Crystal record: Mg2Cd3AgCu2 (C222)

Mg2Cd3AgCu2 was derived from MgAg2Cu (I4/mmm) by replacing 75% of the Ag by Cd in an ordered pattern.

How was it computed?
Our DFT code relaxed the cell in r2SCAN, with our DFT code's soft PAW datasets, plane waves to 500 eV, Gaussian smearing of 0.1 eV. A copy was also relaxed with the hybrid HSE06 (our DFT code), PBEsol (our DFT code) and the machine-learned potential SevenNet-l3i5.

Computing times, on virtual CPUs of a shared AMD EPYC server
Method | k-points | One run
r2SCAN (our DFT code) | 11×11×9 | 4.3 min on 2 CPUs
r2SCAN (VASP) | 11×11×9 | not given
PBEsol (our DFT code) | 11×11×9 | 3.1 min on 1 CPU
r2SCAN (our DFT code, second run) | 11×11×9 | 1.8 min on 2 CPUs
HSE06 (our DFT code) | 9×9×7 | 66 s on 16 CPUs
SevenNet-l3i5 | n/a | under 1 s on 1 CPU
One run is the wall time to compute the 8-atom cell from scratch, at fixed geometry with those k-points, plus any analysis of its bands, orbitals and charges, which differs between methods.

HSE06 tends to make a metal's bands too wide and its moments too large, so a GGA is often nearer to measurement. The density of states is a broadened average over interpolated bands, and can be 20% or more from the value at the Fermi level itself. The k-mesh alone changes the proportions of a cell here by 0.9%, so axial ratios and single lattice constants are uncertain by about that much.

Where are the atoms?
The crystal is orthorhombic, C222 (No. 21), with a = 5.854 Å, b = 8.097 Å, c = 5.847 Å. Its sites are Mg 4k (1/4, 1/4, 0.736); Cu 4k (1/4, 1/4, 0.246); Cd 2a (0, 0, 0), 2c (0, 1/2, 1/2), 2b (0, 1/2, 0); Ag 2d (0, 0, 1/2).

What does the calculation predict?
Property | r2SCAN | HSE06 | PBEsol | SevenNet-l3i5
Formation energy (eV/atom) | −0.013 | −0.055 | −0.040 | −0.054
Volume per atom (Å³) | 17.32 | 17.87 | 16.94 | 17.90
Bulk modulus (GPa) | n/a | n/a | n/a | 72
Density of states within 0.4 eV of E_F (states/eV per atom) | 0.25 | 0.23 | 0.26 | n/a

It has no band gap in r2SCAN. It has none in HSE06 either.

What is known of its stability?
At 0 K, SevenNet-l3i5 finds no imaginary vibration in a supercell of 64 atoms.